Relaxed structures: CeAg2In

In CeAg2In, every In atom was replaced by Ga or Cd. Each began in the structure of CeAg2In, and the atoms and the lattice relaxed within its symmetry.

CeAg2In (Fm-3m), spin-polarized, relaxed in PBEsol+D3 (GPAW):
{"group": "Fm-3m", "cell": {"a": 6.952}, "sites": [["Ag", "8c", 0.25, 0.25, 0.25], ["Ce", "4a", 0, 0, 0], ["In", "4b", 0, 0, 0.5]]}

CeAg2In (Fm-3m), spin-polarized, relaxed in r2SCAN (VASP):
{"group": "Fm-3m", "cell": {"a": 7.131}, "sites": [["Ag", "8c", 0.25, 0.25, 0.25], ["Ce", "4a", 0, 0, 0], ["In", "4b", 0, 0, 0.5]]}

CeAg2Ga (Fm-3m), spin-polarized, unstable to distortion according to a learned potential, relaxed in PBEsol+D3 (GPAW):
{"group": "Fm-3m", "cell": {"a": 6.805}, "sites": [["Ag", "8c", 0.25, 0.25, 0.25], ["Ce", "4a", 0, 0, 0], ["Ga", "4b", 0, 0, 0.5]]}

CeAg2Ga (Fm-3m), spin-polarized, unstable to distortion according to a learned potential, relaxed in r2SCAN (VASP):
{"group": "Fm-3m", "cell": {"a": 6.974}, "sites": [["Ag", "8c", 0.25, 0.25, 0.25], ["Ce", "4a", 0, 0, 0], ["Ga", "4b", 0, 0, 0.5]]}

CeAg2Ga (Fm-3m), spin-polarized, unstable to distortion according to a learned potential, relaxed in HSE06 (our DFT code):
{"group": "Fm-3m", "cell": {"a": 7.021}, "sites": [["Ag", "8c", 0.25, 0.25, 0.25], ["Ce", "4a", 0, 0, 0], ["Ga", "4b", 0, 0, 0.5]]}

CeAg2Cd (Fm-3m), spin-polarized, unstable to distortion according to a learned potential, relaxed in PBEsol (VASP):
{"group": "Fm-3m", "cell": {"a": 6.987}, "sites": [["Ag", "8c", 0.25, 0.25, 0.25], ["Cd", "4b", 0, 0, 0.5], ["Ce", "4a", 0, 0, 0]]}

CeAg2Cd (Fm-3m), spin-polarized, unstable to distortion according to a learned potential, relaxed in r2SCAN (VASP) (doubtful):
{"group": "Fm-3m", "cell": {"a": 7.14}, "sites": [["Ag", "8c", 0.25, 0.25, 0.25], ["Cd", "4b", 0, 0, 0.5], ["Ce", "4a", 0, 0, 0]]}

CeAg2Cd (Fm-3m), held on the lattice of CeAg2In, spin-polarized, relaxed in PBEsol (VASP):
{"group": "Fm-3m", "cell": {"a": 6.997}, "sites": [["Ag", "8c", 0.25, 0.25, 0.25], ["Cd", "4b", 0, 0, 0.5], ["Ce", "4a", 0, 0, 0]]}

CeAg2Cd (Fm-3m), held on the lattice of CeAg2In, spin-polarized, relaxed in r2SCAN (VASP) (doubtful):
{"group": "Fm-3m", "cell": {"a": 7.132}, "sites": [["Ag", "8c", 0.25, 0.25, 0.25], ["Cd", "4b", 0, 0, 0.5], ["Ce", "4a", 0, 0, 0]]}
